Relaxed structures: Mg2HgS2Se

One point defect at a time was put into Mg2HgS2Se: Mg vacancy (next to 3 S and 1 Se); Cu interstitial. The perfect cell has 24 atoms. Its lattice was held, and the atoms relaxed.

A neutral Mg vacancy (next to 3 S and 1 Se) in Mg2HgS2Se (P3m1), 24-atom cell, spin-polarized, relaxed in PBEsol (VASP):
{"group": "P3m1", "cell": {"a": 8.239, "c": 10.048}, "sites": [["Hg", "1b", "1/3", "2/3", 0.3193], ["Hg", "3d", 0.3041, 0.1521, 0.3182], ["Mg", "1c", "2/3", "1/3", 0.0006], ["Mg", "3d", 0.0031, 0.5015, 0.6873], ["Mg", "3d", 0.1669, 0.3338, 0.9889], ["S", "1b", "1/3", "2/3", 0.0692], ["S", "1c", "2/3", "1/3", 0.7561], ["S", "3d", 0.1691, 0.3382, 0.7493], ["S", "3d", 0.3307, 0.1653, 0.0693], ["Se", "1a", 0, 0, 0.4644], ["Se", "3d", 0.5034, 0.0067, 0.4226]]}

A neutral Cu interstitial in Mg2HgS2Se (P3m1), 24-atom cell, relaxed in PBEsol (VASP):
25
Lattice="4.1193 -7.1348 0 -8.2385 0 0 0 0 -10.0484" pbc="T T T"
Mg -0.129 -7.12 -10.004
Mg 3.959 -7.133 -10.017
Mg -2.194 -3.545 -10.003
Mg 1.949 -3.536 -10.033
S -0.111 -7.052 -7.562
S 4.019 -7.099 -7.559
S -2.126 -3.562 -7.561
S -6.214 -3.493 -7.54
Mg 1.963 -5.913 -6.868
Mg -4.111 -2.277 -6.9
Mg -0.102 -2.337 -6.866
Mg -2.169 -5.913 -6.832
Cu -5.992 -3.368 -5.028
Se -2.441 -6.07 -4.273
Se 1.776 -5.678 -4.315
Se 0.019 -2.601 -4.312
Se -3.915 -2.175 -4.322
Hg -4.265 -4.542 -3.151
Hg -6.125 -1.275 -3.15
Hg -0.48 -4.923 -3.079
Hg -1.591 -0.822 -3.106
S -4.253 -4.741 -0.639
S -0.131 -4.736 -0.606
S -6.313 -1.17 -0.639
S -2.214 -1.184 -0.555
